Computed properties of PtPdSeS3 (Cm)

PtPdSeS3 was built from PtPdS4 (C2/m) by replacing 25% of the S by Se in an ordered pattern.

Method
The geometry is from r2SCAN+D3(BJ) (VASP, 450 eV cutoff) under symmetry constraints. Single-point runs followed with the hybrid HSE06+D3(BJ) (VASP). Values from rev-vdW-DF2 (Quantum ESPRESSO) follow a separate relaxation.

Computing times, on virtual CPUs of a shared Intel Xeon server
Method | k-points | One run
r2SCAN+D3(BJ) (VASP) | 11×11×6 | not given
r2SCAN+D3(BJ) (GPAW) | 11×11×6 | 9.6 min on 8 CPUs
rev-vdW-DF2 (Quantum ESPRESSO) | 11×11×6 | not given
OFR2 (VASP) | 11×11×6 | not given
TPSS (VASP) | 11×11×6 | not given
HSE06+D3(BJ) (VASP) | 6×6×3 | not given
PBEsol+DMFT (w2dynamics) | 10×10×6 | not given
One run is the wall time to compute the 6-atom cell from scratch, at fixed geometry with those k-points, plus any analysis of its bands, orbitals and charges, which differs between methods. DMFT's k-points and times are for primitive cells, which can have fewer atoms, and one run covers its bands and all the iterations of its loop.

Spin-orbit coupling is left out of the properties listed below, though the crystal holds Pt. The formation energy's elemental references include the S8 molecule.

Properties
Property | r2SCAN+D3(BJ) | HSE06+D3(BJ) | rev-vdW-DF2
Band gap (eV) | 0.47 | 0.82 | 0.25
Formation energy (eV/atom) | −0.381 | n/a | −0.347
Volume per atom (Å³) | 20.22 | n/a | 20.45

In r2SCAN+D3(BJ) the gap is indirect; the valence edge is mainly S p and Se p; the conduction edge is mainly Pd d and S p. Dynamical mean-field theory (PBEsol+DMFT in w2dynamics; U = 5.1 eV and J = 0.7 eV on Pd d; a static U of 3 eV on S p and 3 eV on Se p) describes the paramagnet at 600 K. Such results depend on U and J, and a gap is typically 0.6 eV off. The paramagnet is an insulator, whose states are 4% Pd d just below the gap and 25% just above. It has a gap of about 0.4 eV and no large unscreened d moment.

Stability
Its r2SCAN+D3(BJ) energy of mixing from PtPdS4 and PtPdSe4 in the C2/m structure is +7 meV/atom.

Structure
Monoclinic, Cm (No. 8), with a = 11.258 Å, b = 3.560 Å, c = 6.156 Å, β = 100.5°
Se 2a (0.8776, 0, 0.625)
S 2a (0.1166, 0, 0.374), 2a (0.6107, 0, 0.868), 2a (0.3912, 0, 0.131)
Pd 2a (0.0018, 0, 0.003)
Pt 2a (0.5021, 0, 0.497)